Relaxed structures: ZrPdSi

In ZrPdSi, one Pd atom in 8 was replaced by Li, Mn or In. All runs used one cell of 24 atoms, in which the atoms and the lattice relaxed.

Li substituting for Pd in ZrPdSi (Pnma), 1 in 8, relaxed in r2SCAN:
24
Lattice="-6.6351 3.896 0.0087 6.6351 3.896 -0.0087 0.0101 3.896 -7.6258" pbc="T T T"
Li -2.394 8.766 -7.197
Pd 4.285 8.766 -7.144
Si 1.742 4.87 -6.678
Si 1.726 8.766 -6.71
Zr -0.162 6.809 -6.231
Zr -0.162 10.723 -6.231
Zr -3.491 6.83 -5.184
Zr 3.144 6.806 -5.192
Si -1.566 8.766 -4.767
Si -1.575 4.87 -4.735
Pd 0.942 4.87 -4.264
Pd 0.98 8.766 -4.279
Pd -0.939 2.909 -3.345
Pd -0.939 6.831 -3.345
Si 1.59 2.927 -2.875
Si 1.59 6.813 -2.875
Zr -3.123 4.87 -2.459
Zr 3.502 4.87 -2.428
Zr 0.202 0.974 -1.386
Zr 0.137 4.87 -1.387
Si -1.742 2.924 -0.938
Si -1.742 6.816 -0.938
Pd -4.259 2.932 -0.456
Pd 2.376 2.912 -0.465

Li substituting for Pd in ZrPdSi (Pnma), 1 in 8, relaxed in PBEsol:
24
Lattice="-6.5773 3.8697 0.008 6.5773 3.8697 -0.008 0.0092 3.8697 -7.5766" pbc="T T T"
Li -2.37 8.707 -7.149
Pd 4.245 8.707 -7.105
Si 1.716 8.707 -6.66
Si 1.729 4.837 -6.631
Zr -0.164 6.763 -6.198
Zr -0.164 10.651 -6.198
Zr 3.115 6.759 -5.155
Zr -3.462 6.785 -5.147
Si -1.559 4.837 -4.712
Si -1.55 8.707 -4.737
Pd 0.936 4.837 -4.235
Pd 0.969 8.707 -4.248
Pd -0.933 2.892 -3.327
Pd -0.933 6.782 -3.327
Si 1.574 2.907 -2.852
Si 1.574 6.767 -2.852
Zr -3.095 4.837 -2.448
Zr 3.475 4.837 -2.417
Zr 0.2 0.967 -1.37
Zr 0.14 4.837 -1.372
Si -1.731 2.907 -0.936
Si -1.731 6.767 -0.936
Pd -4.223 2.911 -0.451
Pd 2.354 2.893 -0.459

Li substituting for Pd in ZrPdSi (Pnma), 1 in 8, relaxed in HSE06:
24
Lattice="-6.6223 3.8876 0.0098 6.6223 3.8876 -0.0098 0.0114 3.8876 -7.6022" pbc="T T T"
Li -2.389 8.747 -7.18
Pd 4.281 8.747 -7.125
Si 1.73 4.859 -6.654
Si 1.715 8.747 -6.688
Zr -0.162 6.795 -6.209
Zr -0.162 10.699 -6.209
Zr -3.484 6.812 -5.169
Zr 3.138 6.794 -5.179
Si -1.573 8.747 -4.757
Si -1.579 4.859 -4.721
Pd 0.975 8.747 -4.263
Pd 0.941 4.859 -4.249
Pd -0.936 2.904 -3.338
Pd -0.936 6.815 -3.338
Si 1.597 2.921 -2.864
Si 1.597 6.798 -2.864
Zr -3.116 4.859 -2.447
Zr 3.495 4.859 -2.415
Zr 0.203 0.972 -1.387
Zr 0.136 4.859 -1.387
Si -1.731 2.918 -0.938
Si -1.731 6.801 -0.938
Pd 2.375 2.905 -0.458
Pd -4.247 2.926 -0.448

Mn substituting for Pd in ZrPdSi (Pnma), 1 in 8, spin-polarized, relaxed in r2SCAN:
24
Lattice="-6.6201 3.8988 0.0007 6.6201 3.8988 -0.0007 0.0008 3.8988 -7.6239" pbc="T T T"
Mn -2.358 8.772 -7.176
Pd 4.271 8.772 -7.145
Si 1.736 4.873 -6.674
Si 1.753 8.772 -6.699
Zr -0.179 6.844 -6.241
Zr -0.179 10.701 -6.241
Zr -3.483 6.843 -5.183
Zr 3.137 6.803 -5.184
Si -1.574 8.772 -4.773
Si -1.569 4.873 -4.745
Pd 0.942 4.873 -4.275
Pd 0.959 8.772 -4.273
Pd -0.949 2.918 -3.339
Pd -0.949 6.829 -3.339
Si 1.574 2.928 -2.872
Si 1.574 6.819 -2.872
Zr -3.125 4.873 -2.465
Zr 3.479 4.873 -2.435
Zr 0.19 0.975 -1.378
Zr 0.134 4.873 -1.366
Si -1.745 2.92 -0.936
Si -1.745 6.827 -0.936
Pd -4.252 2.941 -0.47
Pd 2.369 2.907 -0.47

Mn substituting for Pd in ZrPdSi (Pnma), 1 in 8, spin-polarized, relaxed in PBEsol:
24
Lattice="-6.565 3.8623 -0.0052 6.565 3.8623 0.0052 -0.006 3.8623 -7.5608" pbc="T T T"
Mn -2.344 8.69 -7.108
Pd 4.232 8.69 -7.092
Si 1.747 4.828 -6.625
Si 1.742 8.69 -6.636
Zr -0.186 6.783 -6.202
Zr -0.186 10.597 -6.202
Zr 3.113 6.737 -5.142
Zr -3.452 6.781 -5.148
Si -1.568 8.69 -4.767
Si -1.552 4.828 -4.709
Pd 0.938 4.828 -4.243
Pd 0.943 8.69 -4.235
Pd -0.949 2.889 -3.312
Pd -0.949 6.767 -3.312
Si 1.554 2.9 -2.846
Si 1.554 6.756 -2.846
Zr -3.105 4.828 -2.438
Zr 3.458 4.828 -2.418
Zr 0.175 0.966 -1.358
Zr 0.141 4.828 -1.345
Si -1.748 2.919 -0.907
Si -1.748 6.736 -0.907
Pd -4.223 2.913 -0.468
Pd 2.342 2.88 -0.463

In substituting for Pd in ZrPdSi (Pnma), 1 in 8, relaxed in r2SCAN:
24
Lattice="-6.651 3.9264 0.0127 6.651 3.9264 -0.0127 0.0147 3.9264 -7.68" pbc="T T T"
In -2.314 8.834 -7.176
Pd 4.291 8.834 -7.213
Si 1.763 8.834 -6.758
Si 1.684 4.908 -6.694
Zr -0.161 6.868 -6.285
Zr -0.161 10.801 -6.285
Zr -3.51 6.872 -5.185
Zr 3.141 6.871 -5.197
Si -1.575 4.908 -4.799
Si -1.512 8.834 -4.647
Pd 0.951 4.908 -4.298
Pd 0.993 8.834 -4.315
Pd -0.936 2.97 -3.379
Pd -0.936 6.846 -3.379
Si 1.586 2.948 -2.896
Si 1.586 6.868 -2.896
Zr -3.137 4.908 -2.516
Zr 3.473 4.908 -2.454
Zr 0.219 0.982 -1.401
Zr 0.148 4.908 -1.39
Si -1.729 2.868 -1.023
Si -1.729 6.948 -1.023
Pd 2.346 2.937 -0.482
Pd -4.305 2.952 -0.47

In substituting for Pd in ZrPdSi (Pnma), 1 in 8, relaxed in PBEsol:
24
Lattice="-6.5939 3.902 0.013 6.5939 3.902 -0.013 0.015 3.902 -7.6297" pbc="T T T"
Pd 4.254 8.78 -7.169
In -2.291 8.78 -7.131
Si 1.748 8.78 -6.707
Si 1.665 4.878 -6.649
Zr -0.161 6.825 -6.247
Zr -0.161 10.734 -6.247
Zr 3.113 6.825 -5.162
Zr -3.481 6.832 -5.149
Si -1.563 4.878 -4.773
Si -1.496 8.78 -4.617
Pd 0.943 4.878 -4.266
Pd 0.987 8.78 -4.286
Pd -0.927 2.954 -3.36
Pd -0.927 6.801 -3.36
Si 1.572 2.929 -2.873
Si 1.572 6.826 -2.873
Zr -3.108 4.878 -2.5
Zr 3.445 4.878 -2.443
Zr 0.22 0.976 -1.389
Zr 0.149 4.878 -1.377
Si -1.716 2.847 -1.021
Si -1.716 6.908 -1.021
Pd -4.268 2.931 -0.461
Pd 2.326 2.922 -0.474

In substituting for Pd in ZrPdSi (Pnma), 1 in 8, relaxed in HSE06:
24
Lattice="-6.6386 3.9179 0.0127 6.6386 3.9179 -0.0127 0.0148 3.9179 -7.6599" pbc="T T T"
In -2.307 8.815 -7.158
Pd 4.284 8.815 -7.194
Si 1.677 4.897 -6.673
Si 1.752 8.815 -6.74
Zr -0.158 6.853 -6.266
Zr -0.158 10.778 -6.266
Zr -3.506 6.858 -5.172
Zr 3.133 6.855 -5.185
Si -1.579 4.897 -4.789
Si -1.512 8.815 -4.639
Pd 0.952 4.897 -4.281
Pd 0.991 8.815 -4.297
Pd -0.937 2.964 -3.374
Pd -0.937 6.831 -3.374
Si 1.591 2.942 -2.887
Si 1.591 6.852 -2.887
Zr -3.132 4.897 -2.51
Zr 3.467 4.897 -2.442
Zr 0.219 0.979 -1.4
Zr 0.145 4.897 -1.393
Si -1.719 2.862 -1.023
Si -1.719 6.933 -1.023
Pd -4.299 2.946 -0.467
Pd 2.339 2.931 -0.48
